Relaxed structures: NiF2

In strained NiF2, one F atom in 16 was replaced by O, S or Se. All runs used one cell of 24 atoms, in which the atoms and the lattice normal to the strained plane relaxed.

NiF2 (P42/mnm), under -0.8% of biaxial strain in the (001) plane, spin-polarized, relaxed in PBEsol:
{"group": "P4_2/mnm", "cell": {"a": 4.597, "c": 3.062}, "sites": [["F", "4f", 0.1968, 0.8032, 0.5], ["Ni", "2a", 0, 0, 0]]}

O substituting for F in NiF2 (P42/mnm), under -0.8% of biaxial strain in the (001) plane, 1 in 16, spin-polarized, relaxed in PBEsol:
{"group": "Imm2", "cell": {"a": 6.501, "b": 12.16, "c": 6.501}, "sites": [["F", "2a", 0, 0, 0.2916], ["F", "2b", 0, 0.5, 0.3027], ["F", "2b", 0, 0.5, 0.6963], ["F", "4d", 0, 0.2464, 0.3079], ["F", "4d", 0, 0.2491, 0.7001], ["F", "8e", 0.1965, 0.3744, 0.9997], ["F", "8e", 0.198, 0.1251, 0.9982], ["Ni", "2a", 0, 0, 0.9801], ["Ni", "2b", 0, 0.5, 0.9994], ["Ni", "4d", 0, 0.1171, 0.512], ["Ni", "4d", 0, 0.2492, 0.0035], ["Ni", "4d", 0, 0.3735, 0.5002], ["O", "2a", 0, 0, 0.6908]]}

S substituting for F in NiF2 (P42/mnm), under -0.8% of biaxial strain in the (001) plane, 1 in 16, spin-polarized, relaxed in PBEsol:
24
Lattice="4.5969 4.5969 0 4.5969 -4.5969 0 -4.5969 0 -6.23" pbc="T T T"
Ni 0.042 -4.507 -6.216
F 1.268 -3.066 -6.216
F -1.37 -1.443 -6.216
Ni -0.038 -0.005 -6.216
F 1.364 1.405 -6.216
S -1.186 3.021 -6.216
F 3.671 0.903 -4.667
Ni 2.285 2.316 -4.673
Ni 2.252 -2.301 -4.614
F 0.885 -0.867 -4.633
F -1.041 0.756 -4.607
F 1.028 3.851 -4.642
F 1.296 1.462 -3.177
F 3.232 -1.46 -3.078
Ni -0.028 -0.004 -3.095
Ni 4.569 -0.004 -3.107
F 3.232 3.137 -3.123
F 1.296 -3.135 -3.025
F 5.482 -0.867 -1.568
F 1.028 -0.746 -1.559
F 3.556 0.756 -1.595
Ni 2.252 2.296 -1.588
F 3.671 -3.694 -1.535
Ni 2.285 -2.281 -1.529

Se substituting for F in NiF2 (P42/mnm), under -0.8% of biaxial strain in the (001) plane, 1 in 16, spin-polarized, relaxed in PBEsol:
24
Lattice="4.5969 4.5969 0 4.5969 -4.5969 0 -4.5969 0 -6.2835" pbc="T T T"
F 0.898 -0.853 -4.681
F 3.674 0.887 -4.732
Ni 2.293 2.315 -4.742
F 1.066 3.896 -4.703
Ni 2.218 -2.323 -4.614
F -1.078 0.709 -4.641
F 1.258 1.477 -3.267
Ni 4.565 -0.015 -3.151
F 3.241 3.107 -3.18
F 3.241 -1.49 -3.108
Ni -0.032 -0.015 -3.137
F 1.258 -3.119 -3.021
Ni 2.218 2.274 -1.674
F 3.674 -3.71 -1.555
F 5.495 -0.853 -1.607
F 1.066 -0.701 -1.585
F 3.519 0.709 -1.646
Ni 2.293 -2.282 -1.546
Ni 4.687 -4.449 -0.002
F 5.839 -2.973 -0.002
F 3.244 -1.455 -0.002
Ni 4.566 -0.014 -0.002
F 6.009 1.366 -0.002
Se 3.533 2.913 -0.002
